Hexagonal AmBr3 from first principles

AmBr3 was built from AmCl3 (P63/m) by replacing Cl by Br.

We optimised the atoms and lattice with plane-wave PBEsol, keeping the symmetry. For comparison we relaxed it with LDA+U (the DFT code; an effective U of 4 eV on Am f (orthogonalised atomic orbitals)).

Computing times, on virtual CPUs of a shared AMD EPYC server
Method | k-points | One run
PBEsol | 6×6×10 | 2.6 min on 1 CPU
LDA+U | 6×6×10 | 2 min on 1 CPU
r2SCAN | 6×6×10 | 81 s on 2 CPUs
HSE06 | 5×5×8 | 7.5 min on 16 CPUs
One run is the wall time to compute the 8-atom cell from scratch, at fixed geometry with those k-points, plus any analysis of its bands, orbitals and charges, which differs between methods.

The formation energy's elemental references include fcc Am and the Br2 molecule. Spin-orbit coupling leaves real trivalent Am with no net moment, so Am's spin moment doesn't compare with a measured moment. A false metallic state tends to favour parallel spins. Real UO2, for one, is an antiferromagnet, and NpO2 and PuO2 have no ordered moment. Spin-orbit coupling is strong in a 5f shell, and a method leaves it out unless its name or settings say otherwise. Spin-orbit coupling splits 5f bands by about 1 eV, so the gaps, masses and densities of states of a method without it are rough. PBEsol: Without a Hubbard U, the 5f levels lie too near the Fermi level, and PBEsol's volumes for magnetic 5f compounds are typically 4 to 5% below the measured ones. LDA+U: A partly filled 5f shell can settle in one of several states, which need not be the lowest, nor the same in every cell. Bulk AmBr3 was computed with parallel spins. At its relaxed geometry under PBEsol, the lower of two antiparallel starts ends about 25 meV per magnetic atom higher, and no other order was tried.

The crystal is hexagonal (P63/m). Its primitive cell in extended XYZ format, in Å:
8
Lattice="7.8793 0 0 -3.9397 6.8237 0 0 0 4.2225" pbc="T T T"
Br 4.779 4.186 3.167
Br -0.84 2.638 1.056
Br 2.075 4.777 1.056
Br 1.865 2.046 3.167
Br 5.175 0.592 3.167
Br -1.235 6.232 1.056
Am 0 4.549 3.167
Am 3.94 2.275 1.056

At 0 K, PBEsol finds no imaginary vibration at the zone centre.

Band gap (eV): LDA+U gives 0.52
Formation energy (eV/atom): PBEsol gives −1.774
Spin moment per atom (μB): PBEsol gives 1.50, LDA+U gives 1.50
Volume per atom (Å³): PBEsol gives 28.38, LDA+U gives 27.34

A sample of this composition has been made, with a cell that fits Cmcm (Asprey et al., 1965).